Relaxed structures: VO2

A uniaxial stress strained VO2 along [001]. Positive strain is tensile. The atoms and the rest of the lattice relaxed, so that the only stress is the imposed one.

VO2 (I4/mmm), +1% uniaxial strain along [001], spin-polarized, relaxed in PBEsol (Quantum ESPRESSO):
{"group": "I4/mmm", "cell": {"a": 9.754, "c": 5.835}, "sites": [["O", "8f", 0.25, 0.25, 0.25], ["O", "8i", 0, 0.2084, 0], ["V", "8h", 0.1783, 0.1783, 0]]}

VO2 (I4/mmm), +2% uniaxial strain along [001], spin-polarized, relaxed in PBEsol (Quantum ESPRESSO):
{"group": "I4/mmm", "cell": {"a": 9.703, "c": 5.892}, "sites": [["O", "8f", 0.25, 0.25, 0.25], ["O", "8i", 0, 0.2095, 0], ["V", "8h", 0.1792, 0.1792, 0]]}

VO2 (I4/mmm), +3% uniaxial strain along [001], spin-polarized, relaxed in PBEsol (Quantum ESPRESSO):
{"group": "I4/mmm", "cell": {"a": 9.651, "c": 5.95}, "sites": [["O", "8f", 0.25, 0.25, 0.25], ["O", "8i", 0, 0.2107, 0], ["V", "8h", 0.1801, 0.1801, 0]]}

VO2 (I4/mmm), +3% uniaxial strain along [001], other dimensions held, spin-polarized, relaxed in PBEsol (Quantum ESPRESSO):
{"group": "I4/mmm", "cell": {"a": 9.802, "c": 5.95}, "sites": [["O", "8f", 0.25, 0.25, 0.25], ["O", "8i", 0, 0.2064, 0], ["V", "8h", 0.1791, 0.1791, 0]]}
